Relaxed structures: Sn2S3Te

In Sn2S3Te, one Sn atom in 8 (next to 4 S and 2 Te) was replaced by In or Sb. All runs used one cell of 24 atoms, in which the atoms and the lattice relaxed.

Sn2S3Te (Ima2), relaxed in PBE (VASP):
{"group": "Ima2", "cell": {"a": 7.887, "b": 10.782, "c": 7.574}, "sites": [["S", "4b", 0.25, 0.0077, 0.5051], ["S", "8c", 0.0192, 0.2427, 0.7423], ["Sn", "4a", 0, 0, 0.7402], ["Sn", "4b", 0.25, 0.2494, 0.9967], ["Te", "4b", 0.25, 0.5206, 0.5234]]}

In substituting for Sn (next to 4 S and 2 Te) in Sn2S3Te (Ima2), 1 in 8, relaxed in PBE (VASP):
24
Lattice="0 0 7.6265 -7.4986 0.021 0 0.027 -11.0481 0" pbc="T T T"
Sn -1.856 -8.327 0.019
S -1.855 -5.631 0.014
S -5.617 -5.396 0.014
Sn -5.616 -2.7 0.019
S -3.692 -8.404 1.931
S -0.073 -8.383 1.923
S -7.399 -2.644 1.923
S -3.779 -2.623 1.931
Sn -3.749 0.011 2.064
In 0 0 2.108
Te -5.595 -5.702 3.562
Te -1.877 -5.325 3.562
Sn -1.869 -8.258 3.79
Sn -5.603 -2.77 3.79
S -1.897 -10.879 3.856
S -5.575 -0.148 3.856
S -0.058 -8.126 5.743
S -7.414 -2.901 5.743
S -3.672 -8.107 5.762
S -3.8 -2.92 5.762
Sn -3.736 -5.514 5.886
Sn 0.013 -5.524 5.867
Te -5.581 -10.852 7.383
Te -1.891 -0.175 7.383

Sb substituting for Sn (next to 4 S and 2 Te) in Sn2S3Te (Ima2), 1 in 8, spin-polarized, relaxed in PBE (VASP):
24
Lattice="0 0 7.5573 -7.8639 0.0253 0 0.0343 -10.8431 0" pbc="T T T"
Sn -1.957 -8.119 0.029
Sn -5.872 -2.699 0.029
S -0.14 -8.154 1.923
S -7.69 -2.664 1.923
Sb 0 0 1.915
S -3.774 -8.204 1.955
S -4.056 -2.614 1.955
Sn -3.932 0.013 2.015
Te -5.881 -5.616 3.58
Te -1.948 -5.202 3.58
S -1.982 -10.734 3.806
Sn -1.946 -8.116 3.802
Sn -5.883 -2.702 3.802
S -5.847 -0.084 3.806
S -3.774 -8.024 5.724
S -0.134 -8.044 5.722
Sn -3.915 -5.409 5.746
Sn 0.017 -5.422 5.75
S -7.695 -2.774 5.722
S -4.056 -2.794 5.724
Te -5.814 -10.618 7.348
Te -2.016 -0.2 7.348
S -1.95 -5.497 7.52
S -5.88 -5.321 7.52
